Cubic MgHf2In from first principles

This crystal was built from MgSc2In (Fm-3m) by replacing Sc by Hf.

Method
Structure relaxed by r2SCAN in the program VASP. Also run on that structure: the hybrid HSE06 (VASP). Relaxed separately: PBEsol (VASP) and the machine-learned potential PET-OMAD-S.

Computing times, on virtual CPUs of a shared Intel Xeon server
Method | k-points | One run
r2SCAN (VASP) | 9×9×9 | not given
PBEsol (VASP) | 9×9×9 | not given
SCAN (GPAW) | 9×9×9 | 3 min on 2 CPUs
r2SCAN-L (VASP) | 9×9×9 | not given
HSE06 (VASP) | 8×8×8 | not given
PET-OMAD-S | n/a | under 1 s on 1 CPU
One run is the wall time to compute the 4-atom cell from scratch, at fixed geometry with those k-points, plus any analysis of its bands, orbitals and charges, which differs between methods. HSE06 (VASP) takes its exact exchange from every second k-point along each axis.

A machine-learned potential finds that this structure, once disturbed, distorts and gains at least 115 meV per atom. The Fermi velocity is from interpolated bands, which at times puts it 10 to 20% too low. HSE06 tends to make a metal's bands too wide and its moments too large, so a GGA is often nearer to measurement. The density of states is a broadened average over interpolated bands, and can be 20% or more from the value at the Fermi level itself.

Structure
The crystal is cubic (Fm-3m). Its primitive cell in extended XYZ format, in Å:
4
Lattice="0 3.4761 3.4761 3.4761 0 3.4761 3.4761 3.4761 0" pbc="T T T"
Mg 0 0 0
Hf 1.738 1.738 1.738
Hf 5.214 5.214 5.214
In 3.476 3.476 3.476

Properties
Formation energy (eV/atom): r2SCAN gives 0.015, PBEsol gives 0.045, PET-OMAD-S gives 0.019
Volume per atom (Å³): r2SCAN gives 21.00, PBEsol gives 20.61, PET-OMAD-S gives 20.66
Density of states at E_F (states/eV per atom): r2SCAN gives 0.70, HSE06 gives 0.53, PBEsol gives 0.87
Highest phonon at Γ (cm⁻¹): PBEsol gives 253, PET-OMAD-S gives 264
Mean Fermi velocity (10⁵ m/s): r2SCAN gives 3.7, HSE06 gives 4.7, PBEsol gives 3.3

It has no band gap in r2SCAN, and the states at the Fermi level are mainly Hf d. It has none in HSE06 either.

Stability
At 0 K, PBEsol finds it unstable against strain.